Relaxed structures: VMo2

The crystal structure of VMo2 was changed from I4/mmm to P21/m or P-3m1. The composition was held, and the atoms and the lattice relaxed within each structure's symmetry.

VMo2 (I4/mmm), relaxed in MS0 (VASP):
{"group": "I4/mmm", "cell": {"a": 3.087, "c": 9.257}, "sites": [["Mo", "4e", 0, 0, 0.3349], ["V", "2a", 0, 0, 0]]}

VMo2 (I4/mmm), relaxed in SCAN (GPAW):
{"group": "I4/mmm", "cell": {"a": 3.089, "c": 9.249}, "sites": [["Mo", "4e", 0, 0, 0.3339], ["V", "2a", 0, 0, 0]]}

VMo2 (I4/mmm), relaxed in WC (SIESTA):
{"group": "I4/mmm", "cell": {"a": 3.082, "c": 9.24}, "sites": [["Mo", "4e", 0, 0, 0.3348], ["V", "2a", 0, 0, 0]]}

VMo2 (P21/m), relaxed in PBEsol (ABINIT):
{"group": "P2_1/m", "cell": {"a": 2.688, "b": 4.348, "c": 7.474, "beta": 90.37}, "sites": [["Mo", "2e", 0.168, 0.75, 0.9131], ["Mo", "2e", 0.4986, 0.25, 0.7425], ["V", "2e", 0.1718, 0.25, 0.4192]]}

VMo2 (P21/m), relaxed in MS0 (VASP):
{"group": "P2_1/m", "cell": {"a": 2.707, "b": 4.36, "c": 7.506, "beta": 90.31}, "sites": [["Mo", "2e", 0.1672, 0.75, 0.9132], ["Mo", "2e", 0.4985, 0.25, 0.7426], ["V", "2e", 0.1714, 0.25, 0.4178]]}

VMo2 (P21/m), relaxed in WC (SIESTA):
{"group": "P2_1/m", "cell": {"a": 2.695, "b": 4.362, "c": 7.495, "beta": 90.35}, "sites": [["Mo", "2e", 0.1679, 0.75, 0.9132], ["Mo", "2e", 0.4982, 0.25, 0.7422], ["V", "2e", 0.1724, 0.25, 0.4192]]}

VMo2 (P-3m1), relaxed in PBEsol (ABINIT):
{"group": "P-3m1", "cell": {"a": 4.333, "c": 2.685}, "sites": [["Mo", "2d", "1/3", "2/3", 0.3359], ["V", "1a", 0, 0, 0]]}

VMo2 (P-3m1), relaxed in MS0 (VASP):
{"group": "P-3m1", "cell": {"a": 4.359, "c": 2.691}, "sites": [["Mo", "2d", "1/3", "2/3", 0.3352], ["V", "1a", 0, 0, 0]]}

VMo2 (P-3m1), relaxed in SCAN (GPAW):
{"group": "P-3m1", "cell": {"a": 4.35, "c": 2.699}, "sites": [["Mo", "2d", "1/3", "2/3", 0.3381], ["V", "1a", 0, 0, 0]]}

VMo2 (P-3m1), relaxed in WC (SIESTA):
{"group": "P-3m1", "cell": {"a": 4.345, "c": 2.692}, "sites": [["Mo", "2d", "1/3", "2/3", 0.3365], ["V", "1a", 0, 0, 0]]}
